Relaxed structures: ScNbVMo

A uniaxial stress strained ScNbVMo along [100]. Positive strain is tensile. Indices refer to the conventional cell of the ordered crystal (Pm). The atoms and the rest of the lattice relaxed, so that the only stress is the imposed one.

ScNbVMo (Pm), +0.75% uniaxial strain along [100], relaxed in PBE (GPAW):
{"group": "Pm", "cell": {"a": 2.848, "b": 4.443, "c": 5.501, "beta": 100.65}, "sites": [["Mo", "1a", 0.0186, 0, 0.9833], ["Nb", "1a", 0.483, 0, 0.5145], ["Sc", "1b", 0.78, 0.5, 0.2415], ["V", "1b", 0.2184, 0.5, 0.7607]]}

ScNbVMo (Pm), +1.5% uniaxial strain along [100], relaxed in PBE (GPAW):
{"group": "Pm", "cell": {"a": 2.869, "b": 4.414, "c": 5.505, "beta": 100.66}, "sites": [["Mo", "1a", 0.0188, 0, 0.9825], ["Nb", "1a", 0.4824, 0, 0.5151], ["Sc", "1b", 0.7798, 0.5, 0.2414], ["V", "1b", 0.2191, 0.5, 0.761]]}

ScNbVMo (Pm), +2.25% uniaxial strain along [100], relaxed in PBE (GPAW) (doubtful):
{"group": "Pm", "cell": {"a": 2.89, "b": 4.378, "c": 5.519, "beta": 100.66}, "sites": [["Mo", "1a", 0.019, 0, 0.9814], ["Nb", "1a", 0.4817, 0, 0.516], ["Sc", "1b", 0.7793, 0.5, 0.2413], ["V", "1b", 0.2199, 0.5, 0.7613]]}

ScNbVMo (Pm), +2.25% uniaxial strain along [100], other dimensions held, relaxed in PBE (GPAW):
{"group": "Pm", "cell": {"a": 2.89, "b": 4.466, "c": 5.506, "beta": 100.83}, "sites": [["Mo", "1a", 0.0187, 0, 0.982], ["Nb", "1a", 0.4826, 0, 0.5158], ["Sc", "1b", 0.7814, 0.5, 0.2412], ["V", "1b", 0.2173, 0.5, 0.761]]}
